Relaxed structures: SnSiO4

In SnSiO4 at 4 GPa, every Sn atom was replaced by Ge or Hf. Each began in the structure of SnSiO4, and the atoms and the lattice relaxed at 4 GPa within its symmetry.

GeSiO4 (C2), at 4 GPa, relaxed in PBEsol (GPAW):
{"group": "C2", "cell": {"a": 4.638, "b": 8.748, "c": 8.049, "beta": 91.3}, "sites": [["Ge", "4c", 0.1481, 0.3384, 0.1923], ["O", "2a", 0, 0.39, 0], ["O", "2b", 0, 0.639, 0.5], ["O", "4c", 0.0999, 0.6898, 0.8231], ["O", "4c", 0.1219, 0.2975, 0.6647], ["O", "4c", 0.1752, 0.0029, 0.7308], ["Si", "4c", 0.1483, 0.6568, 0.3216]]}

HfSiO4 (C2), at 4 GPa, relaxed in PBEsol (GPAW):
{"group": "C2", "cell": {"a": 5.571, "b": 9.271, "c": 6.441, "beta": 94.77}, "sites": [["Hf", "4c", 0.1485, 0.6516, 0.7414], ["O", "2a", 0, 0.6838, 0], ["O", "2b", 0, 0.4412, 0.5], ["O", "4c", 0.0717, 0.2717, 0.1941], ["O", "4c", 0.1938, 0.9636, 0.1904], ["O", "4c", 0.1942, 0.7126, 0.4155], ["Si", "4c", 0.1483, 0.338, 0.6909]]}
